Relaxed structures: Ba4PdCuZn2

In Ba4PdCuZn2, one Zn atom in 8 (next to 3 Pd) was replaced by Li, Mg or Ga. All runs used one cell of 32 atoms, in which the atoms and the lattice relaxed.

Ba4PdCuZn2 (P-6m2), relaxed in r2SCAN:
{"group": "P-6m2", "cell": {"a": 4.521, "c": 17.194}, "sites": [["Ba", "2g", 0, 0, 0.1254], ["Ba", "2i", "2/3", "1/3", 0.3745], ["Cu", "1d", "1/3", "2/3", 0.5], ["Pd", "1c", "1/3", "2/3", 0], ["Zn", "1b", 0, 0, 0.5], ["Zn", "1e", "2/3", "1/3", 0]]}

Ba4PdCuZn2 (P-6m2), relaxed in PBEsol:
{"group": "P-6m2", "cell": {"a": 4.448, "c": 16.616}, "sites": [["Ba", "2g", 0, 0, 0.1275], ["Ba", "2i", "2/3", "1/3", 0.3731], ["Cu", "1d", "1/3", "2/3", 0.5], ["Pd", "1c", "1/3", "2/3", 0], ["Zn", "1b", 0, 0, 0.5], ["Zn", "1e", "2/3", "1/3", 0]]}

Ba4PdCuZn2 (P-6m2), relaxed in r2SCAN+rVV10:
{"group": "P-6m2", "cell": {"a": 4.484, "c": 16.985}, "sites": [["Ba", "2g", 0, 0, 0.1271], ["Ba", "2i", "2/3", "1/3", 0.3731], ["Cu", "1d", "1/3", "2/3", 0.5], ["Pd", "1c", "1/3", "2/3", 0], ["Zn", "1b", 0, 0, 0.5], ["Zn", "1e", "2/3", "1/3", 0]]}

Ba4PdCuZn2 (P-6m2), relaxed in HSE06:
{"group": "P-6m2", "cell": {"a": 4.586, "c": 17.215}, "sites": [["Ba", "2g", 0, 0, 0.1252], ["Ba", "2h", "1/3", "2/3", 0.3736], ["Cu", "1f", "2/3", "1/3", 0.5], ["Pd", "1e", "2/3", "1/3", 0], ["Zn", "1b", 0, 0, 0.5], ["Zn", "1c", "1/3", "2/3", 0]]}

Ba4PdCuZn2 (P-6m2), relaxed in HISS:
{"group": "P-6m2", "cell": {"a": 4.595, "c": 17.234}, "sites": [["Ba", "2g", 0, 0, 0.1253], ["Ba", "2i", "2/3", "1/3", 0.3735], ["Cu", "1d", "1/3", "2/3", 0.5], ["Pd", "1c", "1/3", "2/3", 0], ["Zn", "1b", 0, 0, 0.5], ["Zn", "1e", "2/3", "1/3", 0]]}

Li substituting for Zn (next to 3 Pd) in Ba4PdCuZn2 (P-6m2), 1 in 8, relaxed in r2SCAN:
{"group": "P-6m2", "cell": {"a": 9.074, "c": 17.154}, "sites": [["Ba", "2g", 0, 0, 0.3751], ["Ba", "2i", "2/3", "1/3", 0.1244], ["Ba", "6n", 0.1682, 0.3364, 0.1256], ["Ba", "6n", 0.5001, 0.0001, 0.3745], ["Cu", "1d", "1/3", "2/3", 0.5], ["Cu", "3k", 0.3336, 0.1668, 0.5], ["Li", "1a", 0, 0, 0], ["Pd", "1c", "1/3", "2/3", 0], ["Pd", "3j", 0.3429, 0.1715, 0], ["Zn", "1f", "2/3", "1/3", 0.5], ["Zn", "3j", 0.0034, 0.5017, 0], ["Zn", "3k", 0.1668, 0.3337, 0.5]]}

Li substituting for Zn (next to 3 Pd) in Ba4PdCuZn2 (P-6m2), 1 in 8, relaxed in PBEsol:
{"group": "P-6m2", "cell": {"a": 8.921, "c": 16.568}, "sites": [["Ba", "2g", 0, 0, 0.3738], ["Ba", "2i", "2/3", "1/3", 0.1265], ["Ba", "6n", 0.1678, 0.3357, 0.1279], ["Ba", "6n", 0.5002, 0.0003, 0.373], ["Cu", "1d", "1/3", "2/3", 0.5], ["Cu", "3k", 0.3335, 0.1667, 0.5], ["Li", "1a", 0, 0, 0], ["Pd", "1c", "1/3", "2/3", 0], ["Pd", "3j", 0.3398, 0.1699, 0], ["Zn", "1f", "2/3", "1/3", 0.5], ["Zn", "3j", 0.0027, 0.5014, 0], ["Zn", "3k", 0.1668, 0.3337, 0.5]]}

Li substituting for Zn (next to 3 Pd) in Ba4PdCuZn2 (P-6m2), 1 in 8, relaxed in r2SCAN+rVV10:
{"group": "P-6m2", "cell": {"a": 8.998, "c": 16.937}, "sites": [["Ba", "2g", 0, 0, 0.3737], ["Ba", "2i", "2/3", "1/3", 0.1259], ["Ba", "6n", 0.168, 0.336, 0.1273], ["Ba", "6n", 0.5001, 0.0002, 0.373], ["Cu", "1d", "1/3", "2/3", 0.5], ["Cu", "3k", 0.3336, 0.1668, 0.5], ["Li", "1a", 0, 0, 0], ["Pd", "1c", "1/3", "2/3", 0], ["Pd", "3j", 0.342, 0.171, 0], ["Zn", "1f", "2/3", "1/3", 0.5], ["Zn", "3j", 0.0035, 0.5017, 0], ["Zn", "3k", 0.1669, 0.3337, 0.5]]}

Li substituting for Zn (next to 3 Pd) in Ba4PdCuZn2 (P-6m2), 1 in 8, relaxed in HSE06:
{"group": "P-6m2", "cell": {"a": 9.197, "c": 17.163}, "sites": [["Ba", "2g", 0, 0, 0.3739], ["Ba", "2i", "2/3", "1/3", 0.1242], ["Ba", "6n", 0.1681, 0.3363, 0.1254], ["Ba", "6n", 0.5001, 0.0002, 0.3731], ["Cu", "1d", "1/3", "2/3", 0.5], ["Cu", "3k", 0.3337, 0.1669, 0.5], ["Li", "1a", 0, 0, 0], ["Pd", "1c", "1/3", "2/3", 0], ["Pd", "3j", 0.3421, 0.1711, 0], ["Zn", "1f", "2/3", "1/3", 0.5], ["Zn", "3j", 0.0032, 0.5016, 0], ["Zn", "3k", 0.1668, 0.3337, 0.5]]}

Li substituting for Zn (next to 3 Pd) in Ba4PdCuZn2 (P-6m2), 1 in 8, relaxed in HISS:
{"group": "P-6m2", "cell": {"a": 9.217, "c": 17.188}, "sites": [["Ba", "2g", 0, 0, 0.3739], ["Ba", "2i", "2/3", "1/3", 0.1242], ["Ba", "6n", 0.1683, 0.3366, 0.1257], ["Ba", "6n", 0.5001, 0.0002, 0.3732], ["Cu", "1d", "1/3", "2/3", 0.5], ["Cu", "3k", 0.3338, 0.1669, 0.5], ["Li", "1a", 0, 0, 0], ["Pd", "1c", "1/3", "2/3", 0], ["Pd", "3j", 0.3436, 0.1718, 0], ["Zn", "1f", "2/3", "1/3", 0.5], ["Zn", "3j", 0.0036, 0.5018, 0], ["Zn", "3k", 0.1668, 0.3337, 0.5]]}

Mg substituting for Zn (next to 3 Pd) in Ba4PdCuZn2 (P-6m2), 1 in 8, relaxed in r2SCAN:
{"group": "P-6m2", "cell": {"a": 9.08, "c": 17.184}, "sites": [["Ba", "2g", 0, 0, 0.375], ["Ba", "2i", "2/3", "1/3", 0.1254], ["Ba", "6n", 0.0006, 0.5003, 0.3751], ["Ba", "6n", 0.1711, 0.3423, 0.1288], ["Cu", "1d", "1/3", "2/3", 0.5], ["Cu", "3k", 0.3333, 0.1667, 0.5], ["Mg", "1a", 0, 0, 0], ["Pd", "1c", "1/3", "2/3", 0], ["Pd", "3j", 0.3423, 0.1711, 0], ["Zn", "1f", "2/3", "1/3", 0.5], ["Zn", "3j", 0.003, 0.5015, 0], ["Zn", "3k", 0.1665, 0.3331, 0.5]]}

Mg substituting for Zn (next to 3 Pd) in Ba4PdCuZn2 (P-6m2), 1 in 8, relaxed in PBEsol:
{"group": "P-6m2", "cell": {"a": 8.935, "c": 16.664}, "sites": [["Ba", "2g", 0, 0, 0.3739], ["Ba", "2i", "2/3", "1/3", 0.1272], ["Ba", "6n", 0.0001, 0.5001, 0.3744], ["Ba", "6n", 0.1708, 0.3416, 0.1302], ["Cu", "1d", "1/3", "2/3", 0.5], ["Cu", "3k", 0.3332, 0.1666, 0.5], ["Mg", "1a", 0, 0, 0], ["Pd", "1c", "1/3", "2/3", 0], ["Pd", "3j", 0.342, 0.171, 0], ["Zn", "1f", "2/3", "1/3", 0.5], ["Zn", "3j", 0.0029, 0.5014, 0], ["Zn", "3k", 0.1665, 0.333, 0.5]]}

Mg substituting for Zn (next to 3 Pd) in Ba4PdCuZn2 (P-6m2), 1 in 8, relaxed in r2SCAN+rVV10:
{"group": "P-6m2", "cell": {"a": 9.005, "c": 17.069}, "sites": [["Ba", "2g", 0, 0, 0.3738], ["Ba", "2i", "2/3", "1/3", 0.1268], ["Ba", "6n", 0.0001, 0.5, 0.3746], ["Ba", "6n", 0.1707, 0.3415, 0.1295], ["Cu", "1d", "1/3", "2/3", 0.5], ["Cu", "3k", 0.3331, 0.1665, 0.5], ["Mg", "1a", 0, 0, 0], ["Pd", "1c", "1/3", "2/3", 0], ["Pd", "3j", 0.3424, 0.1712, 0], ["Zn", "1f", "2/3", "1/3", 0.5], ["Zn", "3j", 0.003, 0.5015, 0], ["Zn", "3k", 0.1663, 0.3327, 0.5]]}

Mg substituting for Zn (next to 3 Pd) in Ba4PdCuZn2 (P-6m2), 1 in 8, relaxed in HSE06:
{"group": "P-6m2", "cell": {"a": 9.198, "c": 17.254}, "sites": [["Ba", "2g", 0, 0, 0.3739], ["Ba", "2i", "2/3", "1/3", 0.1251], ["Ba", "6n", 0.0003, 0.5001, 0.3743], ["Ba", "6n", 0.1706, 0.3413, 0.1281], ["Cu", "1d", "1/3", "2/3", 0.5], ["Cu", "3k", 0.3333, 0.1666, 0.5], ["Mg", "1a", 0, 0, 0], ["Pd", "1c", "1/3", "2/3", 0], ["Pd", "3j", 0.3403, 0.1701, 0], ["Zn", "1f", "2/3", "1/3", 0.5], ["Zn", "3j", 0.0027, 0.5014, 0], ["Zn", "3k", 0.1665, 0.333, 0.5]]}

Mg substituting for Zn (next to 3 Pd) in Ba4PdCuZn2 (P-6m2), 1 in 8, relaxed in HISS:
{"group": "P-6m2", "cell": {"a": 9.216, "c": 17.28}, "sites": [["Ba", "2g", 0, 0, 0.3739], ["Ba", "2i", "2/3", "1/3", 0.1251], ["Ba", "6n", 0.0003, 0.5001, 0.3743], ["Ba", "6n", 0.1707, 0.3414, 0.1284], ["Cu", "1d", "1/3", "2/3", 0.5], ["Cu", "3k", 0.3333, 0.1666, 0.5], ["Mg", "1a", 0, 0, 0], ["Pd", "1c", "1/3", "2/3", 0], ["Pd", "3j", 0.3408, 0.1704, 0], ["Zn", "1f", "2/3", "1/3", 0.5], ["Zn", "3j", 0.003, 0.5015, 0], ["Zn", "3k", 0.1665, 0.3329, 0.5]]}

Ga substituting for Zn (next to 3 Pd) in Ba4PdCuZn2 (P-6m2), 1 in 8, relaxed in r2SCAN:
{"group": "P-6m2", "cell": {"a": 9.056, "c": 17.192}, "sites": [["Ba", "2g", 0, 0, 0.3748], ["Ba", "2i", "2/3", "1/3", 0.1249], ["Ba", "6n", 0, 0.5, 0.3747], ["Ba", "6n", 0.1665, 0.333, 0.1247], ["Cu", "1d", "1/3", "2/3", 0.5], ["Cu", "3k", 0.3333, 0.1666, 0.5], ["Ga", "1a", 0, 0, 0], ["Pd", "1c", "1/3", "2/3", 0], ["Pd", "3j", 0.3313, 0.1656, 0], ["Zn", "1f", "2/3", "1/3", 0.5], ["Zn", "3j", 0.5008, 0.0017, 0], ["Zn", "3k", 0.1668, 0.3335, 0.5]]}

Ga substituting for Zn (next to 3 Pd) in Ba4PdCuZn2 (P-6m2), 1 in 8, relaxed in PBEsol:
{"group": "P-6m2", "cell": {"a": 8.912, "c": 16.603}, "sites": [["Ba", "2g", 0, 0, 0.3731], ["Ba", "2i", "2/3", "1/3", 0.127], ["Ba", "6n", 0.0001, 0.5, 0.3733], ["Ba", "6n", 0.1669, 0.3338, 0.1269], ["Cu", "1d", "1/3", "2/3", 0.5], ["Cu", "3k", 0.3332, 0.1666, 0.5], ["Ga", "1a", 0, 0, 0], ["Pd", "1c", "1/3", "2/3", 0], ["Pd", "3j", 0.3306, 0.1653, 0], ["Zn", "1f", "2/3", "1/3", 0.5], ["Zn", "3j", 0.5008, 0.0016, 0], ["Zn", "3k", 0.1666, 0.3333, 0.5]]}

Ga substituting for Zn (next to 3 Pd) in Ba4PdCuZn2 (P-6m2), 1 in 8, relaxed in r2SCAN+rVV10:
{"group": "P-6m2", "cell": {"a": 8.977, "c": 16.977}, "sites": [["Ba", "2g", 0, 0, 0.3732], ["Ba", "2i", "2/3", "1/3", 0.1269], ["Ba", "6n", 0, 0.5, 0.3733], ["Ba", "6n", 0.1666, 0.3332, 0.1267], ["Cu", "1d", "1/3", "2/3", 0.5], ["Cu", "3k", 0.3333, 0.1666, 0.5], ["Ga", "1a", 0, 0, 0], ["Pd", "1c", "1/3", "2/3", 0], ["Pd", "3j", 0.3315, 0.1658, 0], ["Zn", "1f", "2/3", "1/3", 0.5], ["Zn", "3j", 0.5008, 0.0016, 0], ["Zn", "3k", 0.1667, 0.3334, 0.5]]}

Ga substituting for Zn (next to 3 Pd) in Ba4PdCuZn2 (P-6m2), 1 in 8, relaxed in HSE06:
{"group": "P-6m2", "cell": {"a": 9.187, "c": 17.161}, "sites": [["Ba", "2g", 0, 0, 0.3735], ["Ba", "2i", "2/3", "1/3", 0.1247], ["Ba", "6n", 0.1661, 0.3322, 0.124], ["Ba", "6n", 0.5, 0, 0.3733], ["Cu", "1d", "1/3", "2/3", 0.5], ["Cu", "3k", 0.3332, 0.1666, 0.5], ["Ga", "1a", 0, 0, 0], ["Pd", "1c", "1/3", "2/3", 0], ["Pd", "3j", 0.3291, 0.1646, 0], ["Zn", "1f", "2/3", "1/3", 0.5], ["Zn", "3j", 0.5011, 0.0022, 0], ["Zn", "3k", 0.1668, 0.3336, 0.5]]}

Ga substituting for Zn (next to 3 Pd) in Ba4PdCuZn2 (P-6m2), 1 in 8, relaxed in HISS:
{"group": "P-6m2", "cell": {"a": 9.199, "c": 17.187}, "sites": [["Ba", "2g", 0, 0, 0.3736], ["Ba", "2i", "2/3", "1/3", 0.125], ["Ba", "6n", 0.166, 0.3319, 0.1243], ["Ba", "6n", 0.5, 0.0001, 0.3733], ["Cu", "1d", "1/3", "2/3", 0.5], ["Cu", "3k", 0.3332, 0.1666, 0.5], ["Ga", "1a", 0, 0, 0], ["Pd", "1c", "1/3", "2/3", 0], ["Pd", "3j", 0.3289, 0.1645, 0], ["Zn", "1f", "2/3", "1/3", 0.5], ["Zn", "3j", 0.5011, 0.0023, 0], ["Zn", "3k", 0.1668, 0.3336, 0.5]]}
